Crystal record: CuClI (C2/m)

The starting structure is a calculated one from the Alexandria database (agm002055012).

VASP relaxed the cell in r2SCAN+D3(BJ), with PBE PAW potentials (Cl, Cu, I), a 500 eV cutoff, Gaussian smearing of 0.1 eV.

Computing times, on virtual CPUs of a shared Intel Xeon server
Method | k-points | One run
r2SCAN+D3(BJ) (VASP) | 11×11×5 | not given
r2SCAN+D3(BJ) (GPAW) | 11×11×5 | 12 min on 8 CPUs
TM (VASP) | 11×11×5 | not given
r2SCAN+rVV10 (VASP) | 11×11×5 | not given
PBEsol+DMFT (w2dynamics) | 10×10×6 | not given
One run is the wall time to compute the 6-atom cell from scratch, at fixed geometry with those k-points, plus any analysis of its bands, orbitals and charges, which differs between methods. DMFT's k-points and times are for primitive cells, which can have fewer atoms, and one run covers its bands and all the iterations of its loop.

The formation energy's elemental references include the I2 molecule. The density of states is a broadened average over interpolated bands, and can be 20% or more from the value at the Fermi level itself.

The crystal is monoclinic (C2/m). Its primitive cell in extended XYZ format, in Å:
6
Lattice="0 -3.4741 0 -6.2492 1.7371 -0.3658 0.0663 0 -7.1488" pbc="T T T"
Cl -4.382 -1.737 -2.851
Cl -1.8 0 -4.663
Cu -3.148 -1.737 -5.336
Cu -3.035 0 -2.178
I -1.411 -1.737 -1.133
I -4.772 0 -6.381

Method | Formation energy (eV/atom) | Volume per atom (Å³) | Density of states at E_F (states/eV per atom)
r2SCAN+D3(BJ) | −0.543 | 25.88 | 0.48

It has no band gap in r2SCAN+D3(BJ), and the states at the Fermi level are mainly Cu d and I p. The hybrid HSE06+D3(BJ) in the program VASP has no result, as it failed a test of convergence. Dynamical mean-field theory (PBEsol+DMFT in w2dynamics; U = 9.4 eV and J = 0.98 eV on Cu d; a static U of 4 eV on Cl p and 3 eV on I p) describes the paramagnet at 600 K. Such results depend on U and J, and some true Mott insulators stay metals. The paramagnet is a Fermi liquid. It has a mass enhancement of 1.0 and no large unscreened d moment.